Crystal record: Ga3Al3N4As2 (Cm)

The starting structure is that of GaN (P6_3mc), with 1/3 of the N replaced by As and 1/2 of the Ga replaced by Al in one ordered arrangement.

Method
PBE: plane-wave DFT (VASP), gave the structure
PET-OMat-S: machine-learned potential, relaxed for itself

Computing times, on virtual CPUs of a shared server
Method | k-points | One run
PBE (VASP) | 7×4×3 | 5.1 min on 1 CPU
PET-OMat-S | n/a | under 1 s on 1 CPU
One run is the wall time to compute the 12-atom cell from scratch, at fixed geometry with those k-points, plus any analysis of its bands, orbitals and charges, which differs between methods.

Properties
Method | Formation energy (eV/atom) | Volume per atom (Å³) | Bulk modulus (GPa) | Highest TO phonon at Γ (cm⁻¹)
PBE | −0.437 | 14.59 | n/a | 585
PET-OMat-S | −0.472 | 14.55 | 115 | 589

It has no band gap in PBE.

Stability
At 0 K, PBE finds no imaginary vibration at the zone centre, though PET-OMat-S finds it unstable, with imaginary vibration in a supercell of 24 atoms (down to 35i cm⁻¹).

Structure
The crystal is monoclinic (Cm). Its primitive cell in extended XYZ format, in Å:
12
Lattice="0.0001 3.4253 -0.0008 5.694 -0.0002 0.0009 0.064 1.7106 -8.9745" pbc="T T T"
N 5.043 1.712 -0.991
N 5.099 3.424 -4.092
N 2.172 1.711 -4.968
N 5.078 1.711 -6.887
Al 5.354 3.425 -2.037
Al 0.147 1.711 -4.994
Al 5.384 3.423 -7.923
Ga 3.098 1.712 -0.98
Ga 3.02 3.424 -4.26
Ga 3.092 1.711 -6.68
As 2.072 3.425 -2.138
As 2.107 3.423 -7.895